Relaxed structures: SrCa2Al

The outermost plane of Ca on both faces of a (110) film of SrCa2Al was replaced by Sc, Y or La. The film has 12 atoms in its cell. They relaxed, at the in-plane lattice that an earlier step gave it.

A (110) film of SrCa2Al, about 8 Å thick (on the ordered crystal's own axes), relaxed in PBEsol:
12
Lattice="9.4147 0 0 0 5.4503 0 0 0 18.4495" pbc="T T F"
Sr 9.4 2.725 6.348
Ca 3.123 0 6.495
Al 7.385 0 6.62
Ca 5.77 2.725 6.598
Sr 0.059 0 9.225
Ca 5.718 0 9.225
Ca 2.955 2.725 9.225
Al 7.534 2.725 9.225
Al 7.385 0 11.829
Ca 5.77 2.725 11.852
Ca 3.123 0 11.954
Sr 9.4 2.725 12.102

A (110) film of SrCa2Al, about 8 Å thick (on the ordered crystal's own axes), relaxed in r2SCAN:
12
Lattice="9.4147 0 0 0 5.4503 0 0 0 18.4495" pbc="T T F"
Sr 9.402 2.725 6.256
Ca 3.151 0 6.386
Al 7.36 0 6.545
Ca 5.77 2.725 6.544
Sr 0.054 0 9.225
Ca 5.722 0 9.225
Ca 2.956 2.725 9.225
Al 7.523 2.725 9.225
Al 7.36 0 11.904
Ca 5.77 2.725 11.906
Ca 3.151 0 12.064
Sr 9.402 2.725 12.193

A (110) film of SrCa2Al, about 8 Å thick (on the ordered crystal's own axes), with Sc for the outermost Ca, relaxed in PBEsol:
12
Lattice="9.4147 0 0 0 5.4503 0 0 0 18.7543" pbc="T T F"
Sr 8.928 2.725 6.283
Al 6.587 0 6.477
Sc 3.848 0 7.645
Sc 5.68 2.725 7.682
Sr 0.372 0 9.377
Ca 6.451 0 9.377
Ca 2.702 2.725 9.377
Al 8.009 2.725 9.377
Sc 3.848 0 11.109
Sc 5.68 2.725 11.073
Al 6.587 0 12.277
Sr 8.928 2.725 12.471

A (110) film of SrCa2Al, about 8 Å thick (on the ordered crystal's own axes), with Sc for the outermost Ca, relaxed in r2SCAN:
12
Lattice="9.4147 0 0 0 5.4503 0 0 0 18.7543" pbc="T T F"
Sr 9.012 2.725 6.255
Al 6.614 0 6.447
Sc 3.799 0 7.563
Sc 5.693 2.725 7.615
Sr 0.324 0 9.377
Ca 6.364 0 9.377
Ca 2.712 2.725 9.377
Al 7.984 2.725 9.377
Sc 5.693 2.725 11.139
Sc 3.799 0 11.192
Al 6.614 0 12.307
Sr 9.012 2.725 12.5

A (110) film of SrCa2Al, about 8 Å thick (on the ordered crystal's own axes), with Y for the outermost Ca, relaxed in PBEsol:
12
Lattice="9.4147 0 0 0 5.4503 0 0 0 18.7543" pbc="T T F"
Sr 9.194 2.725 6.334
Al 6.819 0 6.474
Y 3.622 0 7.361
Y 5.669 2.725 7.441
Sr 0.191 0 9.377
Ca 6.252 0 9.377
Ca 2.623 2.725 9.377
Al 7.948 2.725 9.377
Y 5.669 2.725 11.313
Y 3.622 0 11.394
Al 6.819 0 12.28
Sr 9.194 2.725 12.42

A (110) film of SrCa2Al, about 8 Å thick (on the ordered crystal's own axes), with Y for the outermost Ca, relaxed in r2SCAN:
12
Lattice="9.4147 0 0 0 5.4503 0 0 0 18.7543" pbc="T T F"
Sr 9.302 2.725 6.31
Al 6.914 0 6.475
Y 3.528 0 7.13
Y 5.716 2.725 7.237
Sr 0.092 0 9.377
Ca 6.021 0 9.377
Ca 2.741 2.725 9.377
Al 7.846 2.725 9.377
Y 5.716 2.725 11.517
Y 3.528 0 11.624
Al 6.914 0 12.279
Sr 9.302 2.725 12.445

A (110) film of SrCa2Al, about 8 Å thick (on the ordered crystal's own axes), with La for the outermost Ca, relaxed in PBEsol:
12
Lattice="9.4147 0 0 0 5.4503 0 0 0 18.7543" pbc="T T F"
Sr 9.357 2.725 6.488
La 3.75 0 6.592
Al 7.104 0 6.677
La 5.52 2.725 6.856
Sr 0.026 0 9.377
Ca 5.7 0 9.377
Ca 2.948 2.725 9.377
Al 7.482 2.725 9.377
La 5.52 2.725 11.898
Al 7.104 0 12.077
La 3.75 0 12.163
Sr 9.357 2.725 12.266

A (110) film of SrCa2Al, about 8 Å thick (on the ordered crystal's own axes), with La for the outermost Ca, relaxed in r2SCAN:
12
Lattice="9.4147 0 0 0 5.4503 0 0 0 18.7543" pbc="T T F"
Sr 9.38 2.725 6.405
La 3.769 0 6.453
Al 7.121 0 6.638
La 5.514 2.725 6.803
Sr 0.007 0 9.377
Ca 5.644 0 9.377
Ca 2.938 2.725 9.377
Al 7.465 2.725 9.377
La 5.514 2.725 11.951
Al 7.121 0 12.117
La 3.769 0 12.301
Sr 9.38 2.725 12.349
